Relaxed structures: NaLiZnSe2

Films of NaLiZnSe2 with (010) faces were cut to different thicknesses. Each has the bulk's composition, and bare surfaces. Indices refer to the conventional cell of the ordered crystal (C2/m). The in-plane lattice was held at the bulk's, and all atoms relaxed.

NaLiZnSe2 (C2/m), relaxed in PBEsol:
{"group": "C2/m", "cell": {"a": 13.723, "b": 4.038, "c": 9.861, "beta": 127.22}, "sites": [["Li", "4i", 0.146, 0.5, 0.4199], ["Na", "4i", 0.2044, 0, 0.1319], ["Se", "4i", 0.0684, 0.5, 0.8504], ["Se", "4i", 0.1711, 0, 0.5898], ["Zn", "4i", 0.0423, 0, 0.6883]]}

NaLiZnSe2 (C2/m), relaxed in r2SCAN:
{"group": "C2/m", "cell": {"a": 13.85, "b": 4.064, "c": 9.936, "beta": 127.59}, "sites": [["Li", "4i", 0.1466, 0.5, 0.4208], ["Na", "4i", 0.204, 0, 0.1304], ["Se", "4i", 0.0693, 0.5, 0.8489], ["Se", "4i", 0.1716, 0, 0.5906], ["Zn", "4i", 0.0429, 0, 0.6878]]}

The (010) surface of NaLiZnSe2 (C2/m), 4.0 Å film, relaxed in HSE06:
20
Lattice="11.1168 0.019 0 -1.3574 9.8949 0 0 0 15.019" pbc="T T F"
Se 7.266 0.891 6.393
Se 2.494 9.023 6.393
Se 0.544 2.11 6.553
Li 9.252 2.34 6.645
Li 0.507 7.574 6.645
Se 9.216 7.804 6.553
Na 2.605 4.121 6.744
Na 7.154 5.793 6.744
Zn 4.916 1.241 6.919
Zn 4.843 8.673 6.919
Zn -0.037 3.716 8.1
Zn 9.796 6.198 8.1
Na 2.275 0.836 8.275
Na 7.485 9.078 8.275
Li 6.744 2.636 8.374
Li 3.015 7.278 8.374
Se 4.336 2.847 8.466
Se 5.423 7.067 8.466
Se 8.731 4.085 8.626
Se 1.029 5.829 8.626

The (010) surface of NaLiZnSe2 (C2/m), 4.0 Å film, relaxed in PBEsol:
20
Lattice="11.0353 -0.0235 0 -1.3851 9.7611 0 0 0 15.019" pbc="T T F"
Se 7.201 0.858 6.365
Se 2.449 8.88 6.365
Se 0.53 2.077 6.522
Se 9.12 7.66 6.522
Li 9.164 2.315 6.636
Li 0.487 7.423 6.636
Na 2.598 4.08 6.762
Na 7.053 5.658 6.762
Zn 4.877 1.2 6.954
Zn 4.773 8.538 6.954
Zn -0.052 3.669 8.065
Zn 9.702 6.069 8.065
Na 2.228 0.789 8.257
Na 7.423 8.949 8.257
Li 6.697 2.53 8.383
Li 2.953 7.207 8.383
Se 4.295 2.792 8.497
Se 5.355 6.946 8.497
Se 8.66 3.987 8.654
Se 0.991 5.75 8.654

The (010) surface of NaLiZnSe2 (C2/m), 4.0 Å film, relaxed in r2SCAN:
20
Lattice="11.0702 0.0077 0 -1.3618 9.8433 0 0 0 15.019" pbc="T T F"
Se 7.233 0.874 6.397
Se 2.475 8.977 6.397
Se 0.543 2.114 6.518
Se 9.166 7.737 6.518
Li 9.201 2.348 6.601
Li 0.507 7.503 6.601
Na 2.616 4.112 6.761
Na 7.092 5.739 6.761
Zn 4.9 1.222 6.956
Zn 4.808 8.629 6.956
Zn -0.046 3.703 8.063
Zn 9.755 6.148 8.063
Na 2.238 0.813 8.258
Na 7.47 9.038 8.258
Li 6.723 2.586 8.418
Li 2.985 7.265 8.418
Se 4.311 2.812 8.501
Se 5.397 7.039 8.501
Se 8.691 4.059 8.622
Se 1.017 5.792 8.622

The (010) surface of NaLiZnSe2 (C2/m), 6.1 Å film, relaxed in HSE06:
30
Lattice="11.1168 0.019 0 -1.3574 9.8949 0 0 0 17.038" pbc="T T F"
Se 7.209 0.911 6.327
Se 2.55 9.003 6.327
Se 0.478 2.156 6.46
Li 9.235 2.496 6.518
Li 0.524 7.418 6.518
Se 9.281 7.758 6.46
Na 2.37 4.088 6.665
Na 7.39 5.826 6.665
Zn 4.858 1.21 6.895
Zn 4.902 8.704 6.895
Na 1.667 0.51 8.519
Li 6.979 2.277 8.519
Se 4.428 2.927 8.519
Zn -0.027 3.276 8.519
Se 8.645 4.079 8.519
Se 1.114 5.835 8.519
Zn 9.787 6.638 8.519
Se 5.331 6.987 8.519
Li 2.781 7.637 8.519
Na 8.092 9.404 8.519
Zn 4.858 1.21 10.143
Zn 4.902 8.704 10.143
Na 2.37 4.088 10.373
Na 7.39 5.826 10.373
Li 9.235 2.496 10.52
Li 0.524 7.418 10.52
Se 0.478 2.156 10.578
Se 9.281 7.758 10.578
Se 7.209 0.911 10.711
Se 2.55 9.003 10.711

The (010) surface of NaLiZnSe2 (C2/m), 6.1 Å film, relaxed in PBEsol:
30
Lattice="11.0353 -0.0235 0 -1.3851 9.7611 0 0 0 17.038" pbc="T T F"
Se 7.171 0.857 6.346
Se 2.48 8.881 6.346
Se 0.456 2.048 6.481
Li 9.16 2.486 6.52
Li 0.49 7.251 6.52
Se 9.194 7.689 6.481
Na 2.357 3.968 6.678
Na 7.293 5.769 6.678
Zn 4.845 1.178 6.957
Zn 4.805 8.56 6.957
Na 1.627 0.353 8.519
Li 6.945 2.232 8.519
Se 4.442 2.935 8.519
Zn -0.024 3.188 8.519
Se 8.6 4.036 8.519
Se 1.051 5.702 8.519
Zn 9.674 6.55 8.519
Se 5.209 6.803 8.519
Li 2.706 7.506 8.519
Na 8.023 9.384 8.519
Zn 4.845 1.178 10.081
Zn 4.805 8.56 10.081
Na 2.357 3.968 10.36
Na 7.293 5.769 10.36
Li 9.16 2.486 10.518
Li 0.49 7.251 10.518
Se 0.456 2.048 10.557
Se 9.194 7.689 10.557
Se 7.171 0.857 10.692
Se 2.48 8.881 10.692

The (010) surface of NaLiZnSe2 (C2/m), 6.1 Å film, relaxed in r2SCAN:
30
Lattice="11.0702 0.0077 0 -1.3618 9.8433 0 0 0 17.038" pbc="T T F"
Se 7.195 0.884 6.34
Se 2.513 8.967 6.34
Se 0.482 2.115 6.47
Li 9.203 2.509 6.499
Li 0.506 7.342 6.499
Se 9.226 7.736 6.47
Na 2.38 4.044 6.673
Na 7.328 5.807 6.673
Zn 4.857 1.194 6.922
Zn 4.852 8.657 6.922
Na 1.664 0.44 8.519
Li 6.961 2.275 8.519
Se 4.422 2.918 8.519
Zn -0.014 3.236 8.519
Se 8.622 4.073 8.519
Se 1.086 5.778 8.519
Zn 9.723 6.615 8.519
Se 5.286 6.933 8.519
Li 2.748 7.576 8.519
Na 8.045 9.411 8.519
Zn 4.857 1.194 10.116
Zn 4.852 8.657 10.116
Na 2.38 4.044 10.365
Na 7.328 5.807 10.365
Li 9.203 2.509 10.539
Li 0.506 7.342 10.539
Se 0.482 2.115 10.568
Se 9.226 7.736 10.568
Se 7.195 0.884 10.698
Se 2.513 8.967 10.698

The (010) surface of NaLiZnSe2 (C2/m), 8.1 Å film, relaxed in HSE06:
40
Lattice="11.1168 0.019 0 -1.3574 9.8949 0 0 0 19.0571" pbc="T T F"
Se 7.237 0.921 6.189
Se 2.522 8.992 6.189
Se 0.486 2.151 6.604
Li 9.238 2.478 6.562
Li 0.521 7.436 6.562
Se 9.273 7.763 6.604
Na 2.479 4.058 6.702
Na 7.28 5.856 6.702
Zn 4.885 1.192 6.775
Zn 4.875 8.722 6.775
Na 2.059 0.6 8.357
Li 6.914 2.271 8.429
Se 4.417 2.815 8.405
Se 5.342 7.099 8.405
Li 2.845 7.643 8.429
Na 7.701 9.314 8.357
Zn 0.003 3.461 8.519
Zn 9.756 6.453 8.519
Se 8.645 4.136 8.557
Se 1.115 5.778 8.557
Se 7.352 0.84 10.5
Zn 4.876 1.496 10.538
Zn 4.883 8.418 10.538
Se 2.408 9.074 10.5
Li 9.082 2.706 10.628
Li 0.677 7.208 10.628
Se 0.463 2.142 10.652
Na 2.821 4.357 10.7
Na 6.938 5.557 10.7
Se 9.297 7.772 10.652
Zn -0.005 3.765 12.283
Zn 9.764 6.149 12.283
Na 2.4 0.899 12.355
Na 7.359 9.015 12.355
Li 6.758 2.498 12.495
Se 4.393 2.806 12.453
Se 5.366 7.108 12.453
Li 3.001 7.416 12.495
Se 8.759 4.055 12.868
Se 1 5.859 12.868

The (010) surface of NaLiZnSe2 (C2/m), 8.1 Å film, relaxed in PBEsol:
40
Lattice="11.0353 -0.0235 0 -1.3851 9.7611 0 0 0 19.0571" pbc="T T F"
Se 7.178 0.886 6.211
Se 2.472 8.852 6.211
Se 0.456 2.065 6.629
Li 9.148 2.458 6.577
Li 0.502 7.28 6.577
Se 9.194 7.673 6.629
Na 2.454 3.964 6.707
Na 7.196 5.773 6.707
Zn 4.851 1.155 6.84
Zn 4.799 8.582 6.84
Na 2.017 0.509 8.367
Li 6.851 2.216 8.445
Se 4.38 2.79 8.436
Se 5.27 6.948 8.436
Li 2.799 7.521 8.445
Na 7.634 9.229 8.367
Zn -0.012 3.387 8.523
Zn 9.662 6.35 8.523
Se 8.574 4.062 8.558
Se 1.076 5.675 8.558
Se 7.286 0.783 10.499
Zn 4.837 1.481 10.534
Zn 4.813 8.256 10.534
Se 2.364 8.955 10.499
Se 0.445 2.079 10.621
Li 9.009 2.629 10.612
Li 0.641 7.109 10.612
Se 9.205 7.659 10.621
Na 2.809 4.36 10.69
Na 6.842 5.378 10.69
Zn -0.026 3.714 12.217
Zn 9.676 6.024 12.217
Na 2.371 0.905 12.35
Se 4.369 2.804 12.428
Se 5.281 6.933 12.428
Na 7.279 8.833 12.35
Li 6.713 2.387 12.481
Li 2.938 7.35 12.481
Se 8.682 3.959 12.846
Se 0.968 5.778 12.846

The (010) surface of NaLiZnSe2 (C2/m), 8.1 Å film, relaxed in r2SCAN:
40
Lattice="11.0702 0.0077 0 -1.3618 9.8433 0 0 0 19.0571" pbc="T T F"
Se 7.209 0.903 6.212
Se 2.499 8.948 6.212
Li 9.191 2.48 6.538
Li 0.518 7.371 6.538
Se 0.478 2.115 6.605
Se 9.23 7.736 6.605
Na 2.475 4.018 6.695
Na 7.234 5.833 6.695
Zn 4.872 1.176 6.816
Zn 4.836 8.675 6.816
Na 2.044 0.575 8.373
Li 6.881 2.258 8.447
Se 4.386 2.795 8.429
Se 5.323 7.056 8.429
Li 2.827 7.593 8.447
Na 7.664 9.276 8.373
Zn -0.002 3.433 8.501
Se 8.606 4.118 8.544
Se 1.102 5.733 8.544
Zn 9.71 6.418 8.501
Se 7.318 0.816 10.513
Se 2.39 9.035 10.513
Zn 4.856 1.493 10.556
Se 0.469 2.13 10.628
Li 9.043 2.675 10.61
Li 0.665 7.176 10.61
Se 9.24 7.721 10.628
Zn 4.853 8.358 10.556
Na 2.81 4.351 10.684
Na 6.898 5.5 10.684
Zn -0.018 3.75 12.241
Zn 9.726 6.101 12.241
Na 2.38 0.908 12.362
Na 7.329 8.943 12.362
Li 6.734 2.453 12.519
Se 4.376 2.81 12.452
Se 5.332 7.041 12.452
Li 2.975 7.398 12.519
Se 8.715 4.03 12.845
Se 0.993 5.821 12.845
